Crystal record: Mo3Sn (P63/mmc)

This crystal was built from V3Sn (P63/mmc) by replacing V by Mo.

How was it computed?
The geometry is from PBEsol (Quantum ESPRESSO, 80 Ry cutoff) under symmetry constraints. Single-point runs followed with LAK (VASP). Values from the machine-learned potential SevenNet-0 follow a separate relaxation.

Computing times, on virtual CPUs of a shared server
Method | k-points | One run
PBEsol (Quantum ESPRESSO) | 8×8×9 | 2.9 min on 8 CPUs
LAK (VASP) | 8×8×9 | not given
SevenNet-0 | n/a | under 1 s on 1 CPU
One run is the wall time to compute the 8-atom cell from scratch, at fixed geometry with those k-points, plus any analysis of its bands, orbitals and charges, which differs between methods.

The density of states is a broadened average over interpolated bands, and can be 20% or more from the value at the Fermi level itself.

What does the calculation predict?
Property | PBEsol | SevenNet-0 | LAK
Formation energy (eV/atom) | 0.144 | 0.025 | n/a
Volume per atom (Å³) | 16.53 | 17.16 | n/a
Density of states at E_F (states/eV per atom) | 0.63 | n/a | 0.47

It has no band gap in PBEsol, and the states at the Fermi level are mainly Mo d.

What is known of its stability?
At 0 K, SevenNet-0 finds it unstable, with imaginary vibration at the zone centre (down to 65i cm⁻¹). In PBEsol it is unstable against its elements.

Where are the atoms?
The crystal is hexagonal (P63/mmc). Its primitive cell in POSCAR format:
Mo3Sn
1.0
5.7205 0 0
-2.8602 4.9541 0
0 0 4.6661
Mo Sn
6 2
Direct
0.1559 0.3117 0.75
0.8441 0.1559 0.25
0.8441 0.6883 0.25
0.1559 0.8441 0.75
0.6883 0.8441 0.75
0.3117 0.1559 0.25
0.6667 0.3333 0.75
0.3333 0.6667 0.25